NaLiGa2Te4 (I-4)

NaLiGa2Te4 was built from LiGaTe2 (I-42d) by replacing 50% of the Li by Na in an ordered pattern.

Method
PBEsol: plane-wave DFT (GPAW), gave the structure
HSE06: hybrid DFT (VASP), at the PBEsol geometry
PET-MAD-S 1.6: machine-learned potential, relaxed for itself
r2SCAN: meta-GGA DFT (GPAW), relaxed for itself

Computing times, on virtual CPUs of a shared server
Method | k-points | One run
PBEsol (GPAW) | 6×6×6 | 1.8 min on 2 CPUs
r2SCAN (GPAW) | 6×6×6 | 3.4 min on 6 CPUs
HSE06 (VASP) | 3×3×3 | not given
PET-MAD-S 1.6 | n/a | under 1 s on 1 CPU
One run is the wall time to compute the 8-atom cell from scratch, at fixed geometry with those k-points, plus any analysis of its bands, orbitals and charges, which differs between methods.

Spin-orbit coupling is left out of the properties listed below, though the crystal holds Te.

Properties
Property | Method and value
Band gap (eV) | PBEsol gives 1.63, HSE06 gives 2.44, r2SCAN gives 2.08
Formation energy (eV/atom) | PBEsol gives −0.544, PET-MAD-S 1.6 gives −0.735
Volume per atom (Å³) | PBEsol gives 31.68, PET-MAD-S 1.6 gives 32.25, r2SCAN gives 32.23
Bulk modulus (GPa) | PBEsol gives 27, PET-MAD-S 1.6 gives 27
Harmonic-mean hole mass (m_e) | PBEsol gives 0.39
Shear modulus (GPa) | PBEsol gives 8, PET-MAD-S 1.6 gives 10
Debye temperature from elasticity (K) | PBEsol gives 140, PET-MAD-S 1.6 gives 161

In PBEsol the gap is direct; the valence edge is mainly Te p; the conduction edge is mainly Ga s, Te s and Te p.

Stability
At 0 K, PBEsol finds no imaginary vibration at the zone centre.

Structure
The crystal is tetragonal, I-4 (No. 82), with a = 6.755 Å, c = 11.107 Å. Its sites are Na 2b (0, 0, 1/2); Li 2d (1/2, 0, 1/4); Ga 2a (0, 0, 0), 2c (0, 1/2, 1/4); Te 8g (0.262, 0.287, 0.3675). Na has 4 Te at 3.01 Å; Li has 4 Te at 2.84 Å; Ga has 4 Te at 2.61 to 2.63 Å.